Computed properties of In4NPAs2 (Cm)

The starting structure is that of InP (P6_3mc), with 1/2 of the P replaced by As and 1/4 of the P replaced by N in one ordered arrangement.

PBEsol: plane-wave DFT (VASP), gave the structure
PET-OMAD-S: machine-learned potential, relaxed for itself

Computing times, on virtual CPUs of a shared server
Method | k-points | One run
PBEsol (VASP) | 6×4×6 | 2.8 min on 2 CPUs
PET-OMAD-S | n/a | under 1 s on 1 CPU
One run is the wall time to compute the 8-atom cell from scratch, at fixed geometry with those k-points, plus any analysis of its bands, orbitals and charges, which differs between methods.

The formation energy's elemental references include orthorhombic P.

The crystal is monoclinic, Cm (No. 8), with a = 14.999 Å, b = 4.069 Å, c = 7.045 Å, β = 117.4°. Its sites are N 2a (0.9349, 0, 0.597); P 2a (0.1961, 0, 0.527); As 2a (0.4434, 0, 0.115), 2a (0.6754, 0, 0.011); In 2a (0.7682, 0, 0.432), 2a (0.0019, 0, 0.374), 2a (0.2511, 0, 0.918), 2a (0.4790, 0, 0.776).

Property | Method and value
Formation energy (eV/atom) | PBEsol gives −0.021, PET-OMAD-S gives −0.029
Volume per atom (Å³) | PBEsol gives 23.85, PET-OMAD-S gives 23.92
Bulk modulus (GPa) | PBEsol gives 67, PET-OMAD-S gives 66
Highest TO phonon at Γ (cm⁻¹) | PBEsol gives 451, PET-OMAD-S gives 451

It has no band gap in PBEsol. The tight-binding model GFN1-xTB has no result, as it failed a test of convergence.

At 0 K, PBEsol finds no imaginary vibration at the zone centre.